Hexagonal LaAl2B from first principles

This crystal was derived from LaPt2B (P6222) by replacing Pt by Al.

How was it computed?
VASP relaxed the cell in PBE, with PBE PAW potentials (B, Al, La), a 520 eV cutoff, Gaussian smearing of 0.1 eV. A copy was also relaxed with the machine-learned potential SevenNet-l3i5.

Computing times, on virtual CPUs of a shared server
Method | k-points | One run
PBE (VASP) | 7×7×4 | 3.4 min on 1 CPU
SevenNet-l3i5 | n/a | under 1 s on 1 CPU
One run is the wall time to compute the 12-atom cell from scratch, at fixed geometry with those k-points, plus any analysis of its bands, orbitals and charges, which differs between methods.

A machine-learned potential finds that this structure, once disturbed, distorts and gains at least 18 meV per atom. The density of states is a broadened average over interpolated bands, and can be 20% or more from the value at the Fermi level itself.

Where are the atoms?
The crystal is hexagonal (P6222). Its primitive cell in extended XYZ format, in Å:
12
Lattice="-2.8057 4.8596 0 -2.8057 -4.8596 0 0 0 8.2596" pbc="T T T"
B -1.403 -2.43 1.377
B -2.806 0 6.883
B -1.403 2.43 4.13
La -2.806 0 2.753
La -1.403 -2.43 5.506
La -1.403 2.43 0
Al -1.242 0.717 5.506
Al -2.806 -3.426 2.753
Al -4.37 0.717 0
Al -2.806 3.426 2.753
Al -1.242 -0.717 0
Al -4.37 -0.717 5.506

What does the calculation predict?
Formation energy (eV/atom): PBE gives −0.172, SevenNet-l3i5 gives −0.227
Volume per atom (Å³): PBE gives 18.77, SevenNet-l3i5 gives 18.62
Bulk modulus (GPa): SevenNet-l3i5 gives 71
Density of states within 0.4 eV of E_F (states/eV per atom): PBE gives 0.48

It has no band gap in PBE. PBE in the program GPAW has no result, as it didn't converge within the allowed steps. PBEsol in the program GPAW has no result, as it didn't converge within the allowed steps.

What is known of its stability?
At 0 K, SevenNet-l3i5 finds it unstable, with imaginary vibration in a supercell of 48 atoms (down to 33i cm⁻¹).